Computed properties of Ga2O2ClBr (Pmm2)

This crystal was built from Tl2O2ClBr (Pmm2) by replacing Tl by Ga.

How was it computed?
The geometry is from HSE06+D3 (VASP, 520 eV cutoff) under symmetry constraints. Single-point runs followed with G0W0@HSE06 (VASP). Values from r2SCAN+D3(BJ) (VASP) and SCAN+rVV10 (VASP) follow a separate relaxation.

Computing times, on virtual CPUs of a shared Intel Xeon server
Method | k-points | One run
HSE06+D3 (VASP) | 5×4×2 | not given
r2SCAN+D3(BJ) (VASP) | 8×7×4 | not given
r2SCAN+D3(BJ) (GPAW) | 8×7×4 | 5.9 min on 2 CPUs
SCAN+rVV10 (VASP) | 8×7×4 | not given
DD-PBE0 (VASP) | 4×4×2 | not given
G0W0@HSE06 (VASP) | 4×4×2 | not given
QSGW (VASP) | 4×3×2 | not given
G0W0+BSE (VASP) | 10×9×5 | not given
One run is the wall time to compute the 6-atom cell from scratch, at fixed geometry with those k-points, plus any analysis of its bands, orbitals and charges, which differs between methods. One run of DD-PBE0 (VASP) leaves out the run for its permittivity. Semilocal runs correct the energies, forces and stresses of HSE06+D3 (VASP) for a coarse k-mesh, and a single run's time leaves them out. The time of a method with +BSE in its name includes its semilocal bands and screening, but not the run whose gap it borrows.

The G0W0@HSE06 gap is rough, as its basis and k-mesh aren't fully converged. The formation energy's elemental references include the Br2 molecule. HSE06+D3 (VASP): In tests on layered crystals, this functional mostly had a layer's own lattice within 1%, but put the layers 2 to 3% too far apart. SCAN+rVV10 is the meta-GGA SCAN with nonlocal correlation for dispersion forces. SCAN+rVV10 typically makes a semiconductor's gap 0.8 eV too narrow. The HSE06+D3 k-mesh is coarse, which can put its gap about 0.05 eV off.

What does the calculation predict?
Method | Band gap (eV) | Formation energy (eV/atom) | Volume per atom (Å³) | Harmonic-mean electron mass (m_e)
HSE06+D3 | 3.99 | n/a | 17.22 | 0.326
G0W0@HSE06 | 5.51 | n/a | n/a | n/a
r2SCAN+D3(BJ) | 3.27 | −1.709 | 16.78 | 0.325
SCAN+rVV10 | 3.19 | n/a | 16.71 | 0.318

In HSE06+D3 the gap is indirect; the valence edge is mainly Br p. QSGW tends to overestimate gaps. The self-consistent QSGW in the program VASP gives a band gap of 5.79 eV. Excitons were added by the Bethe-Salpeter equation (G0W0+BSE, in VASP), on r2SCAN bands moved rigidly to the gap of G0W0@HSE06. The equation's k-mesh and limited bands can put its refractive index 5% off, or 10% near the absorption edge. Too narrow a borrowed gap puts the excitons too low by as much, and an index too high. In G0W0+BSE, the mean refractive index at 589 nm is 1.89.

Where are the atoms?
The crystal is orthorhombic (Pmm2). Its primitive cell in extended XYZ format, in Å:
6
Lattice="3.3183 0 0 0 3.7138 0 0 0 8.3839" pbc="T T T"
O 0 1.857 0.663
O 1.659 0 1.405
Cl 1.659 0 6.851
Br 0 1.857 3.773
Ga 0 0 0.139
Ga 1.659 1.857 1.942